TiMn3Ag2O8 (Cmc21)

The starting structure is that of Li2SnMn3O8 (Cmc21), with Li replaced by Ag, and Sn replaced by Ti.

VASP relaxed the atoms and the lattice in PBE+U, with PBE PAW potentials (O, Ti_pv, Mn_pv, Ag), a 520 eV cutoff, Gaussian smearing of 0.05 eV, U = 3.9 eV on Mn d and 4×4×2 k-points along the computed cell's own vectors. r2SCAN was run once at that geometry, with no U, from the same starting spins. The spins are collinear and spin–orbit coupling is left out, so no moment has an orbital part. An atom's moment is the part within a sphere round it, so the atoms' moments needn't add up to the cell's. In a test, such moments on V to Ni lay typically 0.2 to 0.4 μB from measured ordered moments. In a test, a search of spin orders like the one below ended with antiparallel spins for three in four known antiferromagnets, and with parallel ones for seven in eight ferromagnets.

Computing times, on virtual CPUs of a shared server
Method | k-points | Work | Runs | Total CPU time
PBE+U (VASP) | 4×4×2 | 1 cell of 28 atoms, relaxed | 4 | 2.8 h
r2SCAN (VASP) | 4×4×2 | 1 cell of 28 atoms, fixed geometry | 1 | 72 min
A total includes any relaxation, mostly from another method's geometry, and further runs for band edges, spin states, other properties or references, whose cells and meshes can differ.

The PBE+U formation energy is against the pure elements, each relaxed by the same method but with no U on Mn. It includes the fitted corrections of Wang et al. (2021) that the Materials Project uses: −0.687 eV for each O and −1.668 eV for each Mn. In a test on known compounds, such values lay typically 0.05 eV per atom from measured enthalpies, and over 0.18 in one case of ten. It doesn't show whether the crystal is stable against other compounds.

The crystal is orthorhombic, Cmc21 (No. 36), with a = 5.869 Å, b = 11.620 Å, c = 9.994 Å. These and the sites are of the conventional cell, and the computed one has 28 atoms.

Element | Site | Position | Spin moment in PBE+U (μB) | Spin moment in r2SCAN (μB)
O | 8b | 0.2539, 0.3697, 0.4130 | −0.03 | 0.01
O | 4a | 0, 0.0520, 0.1593 | −0.12 | −0.06
O | 4a | 0, 0.1716, 0.3751 | −0.13 | −0.04
O | 4a | 0, 0.4902, 0.2277 | −0.08 | −0.01
O | 8b | 0.2083, 0.2579, 0.1601 | −0.08 | 0.01
O | 4a | 0, 0.6646, 0.3861 | −0.05 | 0.00
Ti | 4a | 0, 0.1944, 0.0012 | 0.08 | 0.08
Mn | 8b | 0.2513, 0.1016, 0.2732 | 3.94 | 3.76
Mn | 4a | 0, 0.3229, 0.2908 | 3.43 | 3.12
Ag | 4a | 0, 0.1302, 0.6020 | −0.12 | −0.06
Ag | 4a | 0, 0.5036, 0.0132 | 0.00 | 0.03

Net spin moment of the 28-atom cell: PBE+U gives 22.00 μB, r2SCAN gives 22.00 μB
Formation energy: PBE+U gives −1.832 eV/atom
Volume: PBE+U gives 12.17 Å³ per atom

In PBE+U the state given has parallel spins, and a gap at the computed k-points. Its spins started with sizes of 0.6 μB on Ti and 5 μB on Mn. The crystal was first relaxed from a start with parallel spins, and two other patterns of signs were then tried at that geometry. The first state is the one given. The nearest other had antiparallel spins that cancel, and lay 10 meV per atom of Mn above it. An order that wasn't tried may lie lower. The relaxation kept the symmetry of the atoms and their starting spins. Any distortions of under 0.02 Å were then averaged out.